Computed properties of Pb3Cd2Te4Se (Cm)

Pb3Cd2Te4Se was built from Pb3Cd2Te5 (C2/m; itself made from PbTe by substitution) by replacing 20% of the Te by Se in an ordered pattern.

r2SCAN: meta-GGA DFT (VASP), gave the structure
PBEsol: plane-wave DFT (GPAW), relaxed for itself
SevenNet-0: machine-learned potential, relaxed for itself

Computing times, on virtual CPUs of a shared Intel Xeon server
Method | k-points | One run
r2SCAN (VASP) | 5×5×4 | not given
r2SCAN (GPAW) | 5×5×4 | 19 min on 8 CPUs
PBEsol (GPAW) | 5×5×4 | 5 min on 2 CPUs
SevenNet-0 | n/a | under 1 s on 1 CPU
One run is the wall time to compute the 10-atom cell from scratch, at fixed geometry with those k-points, plus any analysis of its bands, orbitals and charges, which differs between methods.

A machine-learned potential finds that this structure, once disturbed, distorts and gains at least 10 meV per atom. Spin-orbit coupling is left out of the properties listed below, though the crystal holds Pb and Te.

Property | Method and value
Band gap (eV) | r2SCAN gives 0.31, PBEsol gives 0.00
Formation energy (eV/atom) | r2SCAN gives −0.483, PBEsol gives −0.335, SevenNet-0 gives −0.415
Volume per atom (Å³) | r2SCAN gives 31.33, PBEsol gives 29.60, SevenNet-0 gives 31.75
Harmonic-mean electron mass (m_e) | r2SCAN gives 0.190
Harmonic-mean hole mass (m_e) | r2SCAN gives 0.27

In r2SCAN the gap is indirect; the valence edge is mainly Te p and Pb s; the conduction edge is mainly Cd s and Pb p.

At 0 K, SevenNet-0 finds a vibration that is very soft or unstable.

The crystal is monoclinic (Cm). Its primitive cell in fractional coordinates:
a, b, c = 7.657, 7.657, 9.881 Å; α, β, γ = 129.32°, 129.32°, 48.88°
Cd 0.1738 0.1738 0.0647
Cd 0.7995 0.7995 0.8882
Se 0.9042 0.9042 0.7173
Te 0.0947 0.0947 0.2739
Te 0.3027 0.3027 0.9234
Te 0.515 0.515 0.521
Te 0.707 0.707 0.0942
Pb 0.398 0.398 0.7018
Pb 0.6084 0.6084 0.3056
Pb 0.9967 0.9967 0.5099